Cubic Mg2TlIn from first principles

The starting structure is that of NaTl (Fd-3m), with Na replaced by Mg and half of the Tl replaced by In in one ordered arrangement.

r2SCAN: meta-GGA DFT (our DFT code), gave the structure
PBE: plane-wave DFT (VASP), relaxed for itself
PET-OMat-S: machine-learned potential, relaxed for itself

Computing times, on virtual CPUs of a shared Intel Xeon (Granite Rapids) server
Method | k-points | One run
r2SCAN (our DFT code) | 9×9×9 | 36 s on 1 CPU
r2SCAN (VASP) | 9×9×9 | not given
PBE (VASP) | 9×9×9 | not given
rSCAN (VASP) | 9×9×9 | not given
PET-OMat-S | n/a | under 1 s on 1 CPU
One run is the wall time to compute the 4-atom cell from scratch, at fixed geometry with those k-points, plus any analysis of its bands, orbitals and charges, which differs between methods.

A machine-learned potential finds that this structure, once disturbed, distorts and gains at least 61 meV per atom. The density of states is a broadened average over interpolated bands, and can be 20% or more from the value at the Fermi level itself. The Fermi velocity is from interpolated bands, which at times puts it 10 to 20% too low.

data_Mg2TlIn
_symmetry_space_group_name_H-M 'F-43m'
_symmetry_Int_Tables_number 216
_cell_length_a 7.351
_cell_length_b 7.351
_cell_length_c 7.351
_cell_angle_alpha 90
_cell_angle_beta 90
_cell_angle_gamma 90
loop_
_atom_site_label
_atom_site_fract_x
_atom_site_fract_y
_atom_site_fract_z
Mg1 0 0 0
Mg2 0.25 0.25 0.25
In1 0.25 0.25 0.75
Tl1 0 0 0.5

Property | Method and value
Formation energy (eV/atom) | r2SCAN gives 0.061, PBE gives 0.040, PET-OMat-S gives 0.026
Volume per atom (Å³) | r2SCAN gives 24.83, PBE gives 25.74, PET-OMat-S gives 25.75
Density of states at E_F (states/eV per atom) | r2SCAN gives 0.38, PBE gives 0.40
Highest phonon at Γ (cm⁻¹) | PBE gives 160, PET-OMat-S gives 163
Mean Fermi velocity (10⁵ m/s) | r2SCAN gives 10.0, PBE gives 9.7

It has no band gap in r2SCAN. With 12×12×12 k-points in place of 9×9×9, r2SCAN gives a mean Fermi velocity of 10.8 × 10⁵ m/s.

At 0 K, PBE finds no imaginary vibration at the zone centre, though PET-OMat-S finds almost no stiffness against one strain. In r2SCAN it is unstable against its elements.